Relaxed structures: Sc4SiSe3

Films of Sc4SiSe3 with (100) faces were cut to different thicknesses. Each has the bulk's composition, and bare surfaces. The in-plane lattice was held at the bulk's, and all atoms relaxed.

The (100) surface of Sc4SiSe3 (I4/mmm), 5.4 Å film, relaxed in r2SCAN:
16
Lattice="11.0048 0 0 0 5.4491 0 0 0 15.694" pbc="T T F"
Se 2.731 0 6.302
Se 8.274 0 6.302
Se 0 2.725 6.285
Si 5.502 2.725 6.309
Sc 5.502 0 6.676
Sc 2.87 2.725 6.691
Sc 8.135 2.725 6.691
Sc 0 0 6.766
Sc 5.502 2.725 8.928
Sc 2.633 0 9.003
Sc 8.372 0 9.003
Sc 0 2.725 9.018
Si 0 0 9.385
Se 5.502 0 9.409
Se 2.771 2.725 9.392
Se 8.233 2.725 9.392

The (100) surface of Sc4SiSe3 (I4/mmm), 5.4 Å film, relaxed in PBEsol:
16
Lattice="10.8502 0 0 0 5.3858 0 0 0 15.694" pbc="T T F"
Se 2.7 0 6.295
Se 8.15 0 6.295
Se 0 2.693 6.281
Si 5.425 2.693 6.327
Sc 5.425 0 6.699
Sc 2.806 2.693 6.717
Sc 8.044 2.693 6.717
Sc 0 0 6.765
Sc 5.425 2.693 8.929
Sc 2.619 0 8.977
Sc 8.231 0 8.977
Sc 0 2.693 8.995
Si 0 0 9.367
Se 5.425 0 9.413
Se 2.725 2.693 9.399
Se 8.125 2.693 9.399

The (100) surface of Sc4SiSe3 (I4/mmm), 8.1 Å film, relaxed in r2SCAN:
24
Lattice="11.0048 0 0 0 5.4491 0 0 0 18.388" pbc="T T F"
Se 2.733 0 6.332
Se 8.272 0 6.332
Se 0 2.725 6.3
Si 5.502 2.725 6.372
Sc 5.502 0 6.58
Sc 2.872 2.725 6.604
Sc 8.133 2.725 6.604
Sc 0 0 6.665
Si 0 0 9.194
Sc 2.644 0 9.194
Se 5.502 0 9.194
Sc 8.361 0 9.194
Sc 0 2.725 9.194
Se 2.756 2.725 9.194
Sc 5.502 2.725 9.194
Se 8.249 2.725 9.194
Sc 0 0 11.723
Sc 5.502 0 11.808
Sc 2.872 2.725 11.784
Sc 8.133 2.725 11.784
Si 5.502 2.725 12.016
Se 2.733 0 12.056
Se 8.272 0 12.056
Se 0 2.725 12.088

The (100) surface of Sc4SiSe3 (I4/mmm), 8.1 Å film, relaxed in PBEsol:
24
Lattice="10.8502 0 0 0 5.3858 0 0 0 18.388" pbc="T T F"
Se 0 2.693 6.328
Se 2.699 0 6.354
Se 8.151 0 6.354
Si 5.425 2.693 6.41
Sc 5.425 0 6.611
Sc 2.803 2.693 6.636
Sc 8.048 2.693 6.636
Sc 0 0 6.677
Si 0 0 9.194
Sc 2.632 0 9.194
Se 5.425 0 9.194
Sc 8.218 0 9.194
Sc 0 2.693 9.194
Se 2.715 2.693 9.194
Sc 5.425 2.693 9.194
Se 8.136 2.693 9.194
Sc 0 0 11.711
Sc 5.425 0 11.777
Sc 2.803 2.693 11.752
Sc 8.048 2.693 11.752
Se 2.699 0 12.034
Se 8.151 0 12.034
Si 5.425 2.693 11.978
Se 0 2.693 12.06

The (100) surface of Sc4SiSe3 (I4/mmm), 10.8 Å film, relaxed in r2SCAN:
32
Lattice="11.0048 0 0 0 5.4491 0 0 0 21.082" pbc="T T F"
Se 2.726 0 6.331
Se 8.278 0 6.331
Se 0 2.725 6.295
Si 5.502 2.725 6.316
Sc 5.502 0 6.589
Sc 2.889 2.725 6.609
Sc 8.115 2.725 6.609
Sc 0 0 6.717
Sc 0 2.725 9.14
Sc 5.502 2.725 9.138
Sc 2.627 0 9.151
Se 5.502 0 9.205
Sc 8.378 0 9.151
Se 2.759 2.725 9.215
Se 8.246 2.725 9.215
Si 0 0 9.262
Si 5.502 2.725 11.82
Sc 0 0 11.944
Se 2.743 0 11.867
Sc 5.502 0 11.942
Se 8.262 0 11.867
Se 0 2.725 11.877
Sc 2.876 2.725 11.931
Sc 8.129 2.725 11.931
Sc 5.502 2.725 14.365
Sc 2.613 0 14.473
Sc 8.392 0 14.473
Sc 0 2.725 14.493
Si 0 0 14.766
Se 5.502 0 14.787
Se 2.776 2.725 14.751
Se 8.229 2.725 14.751

The (100) surface of Sc4SiSe3 (I4/mmm), 10.8 Å film, relaxed in PBEsol:
32
Lattice="10.8502 0 0 0 5.3858 0 0 0 21.082" pbc="T T F"
Se 0 2.693 6.33
Se 2.694 0 6.362
Se 8.156 0 6.362
Si 5.425 2.693 6.37
Sc 5.425 0 6.643
Sc 0 0 6.744
Sc 2.814 2.693 6.668
Sc 8.036 2.693 6.668
Sc 5.425 2.693 9.142
Sc 2.623 0 9.158
Se 5.425 0 9.235
Sc 8.228 0 9.158
Sc 0 2.693 9.151
Se 2.72 2.693 9.246
Se 8.13 2.693 9.246
Si 0 0 9.279
Se 2.705 0 11.836
Se 8.145 0 11.836
Se 0 2.693 11.847
Si 5.425 2.693 11.803
Sc 0 0 11.94
Sc 5.425 0 11.931
Sc 2.803 2.693 11.924
Sc 8.048 2.693 11.924
Sc 5.425 2.693 14.338
Sc 2.611 0 14.414
Sc 8.24 0 14.414
Sc 0 2.693 14.439
Si 0 0 14.712
Se 2.731 2.693 14.72
Se 8.119 2.693 14.72
Se 5.425 0 14.752

The (100) surface of Sc4SiSe3 (I4/mmm), 13.5 Å film, relaxed in r2SCAN:
40
Lattice="11.0048 0 0 0 5.4491 0 0 0 23.776" pbc="T T F"
Se 2.732 0 6.284
Se 8.273 0 6.284
Se 0 2.725 6.258
Si 5.502 2.725 6.326
Sc 5.502 0 6.55
Sc 2.877 2.725 6.574
Sc 8.128 2.725 6.574
Sc 0 0 6.653
Sc 2.63 0 9.088
Sc 8.375 0 9.088
Sc 0 2.725 9.106
Sc 5.502 2.725 9.136
Si 0 0 9.203
Se 5.502 0 9.177
Se 2.751 2.725 9.193
Se 8.254 2.725 9.193
Sc 0 0 11.888
Se 2.757 0 11.888
Sc 5.502 0 11.888
Se 8.248 0 11.888
Se 0 2.725 11.888
Sc 2.878 2.725 11.888
Si 5.502 2.725 11.888
Sc 8.127 2.725 11.888
Si 0 0 14.573
Se 5.502 0 14.599
Se 2.751 2.725 14.583
Sc 5.502 2.725 14.64
Se 8.254 2.725 14.583
Sc 2.63 0 14.688
Sc 8.375 0 14.688
Sc 0 2.725 14.67
Sc 0 0 17.123
Sc 5.502 0 17.226
Sc 2.877 2.725 17.202
Sc 8.128 2.725 17.202
Se 2.732 0 17.492
Se 8.273 0 17.492
Se 0 2.725 17.518
Si 5.502 2.725 17.45

The (100) surface of Sc4SiSe3 (I4/mmm), 13.5 Å film, relaxed in PBEsol:
40
Lattice="10.8502 0 0 0 5.3858 0 0 0 23.776" pbc="T T F"
Se 2.7 0 6.329
Se 8.151 0 6.329
Se 0 2.693 6.312
Si 5.425 2.693 6.394
Sc 5.425 0 6.614
Sc 2.807 2.693 6.641
Sc 8.043 2.693 6.641
Sc 0 0 6.694
Sc 2.621 0 9.112
Sc 8.229 0 9.112
Sc 0 2.693 9.135
Si 0 0 9.232
Se 5.425 0 9.214
Se 2.711 2.693 9.231
Sc 5.425 2.693 9.163
Se 8.139 2.693 9.231
Sc 0 0 11.888
Se 2.717 0 11.888
Sc 5.425 0 11.888
Se 8.133 0 11.888
Se 0 2.693 11.888
Sc 2.804 2.693 11.888
Si 5.425 2.693 11.888
Sc 8.047 2.693 11.888
Si 0 0 14.544
Se 2.711 2.693 14.545
Se 8.139 2.693 14.545
Se 5.425 0 14.562
Sc 0 2.693 14.641
Sc 5.425 2.693 14.613
Sc 2.621 0 14.664
Sc 8.229 0 14.664
Sc 0 0 17.082
Sc 2.807 2.693 17.135
Sc 8.043 2.693 17.135
Sc 5.425 0 17.162
Se 2.7 0 17.447
Se 8.151 0 17.447
Si 5.425 2.693 17.382
Se 0 2.693 17.464
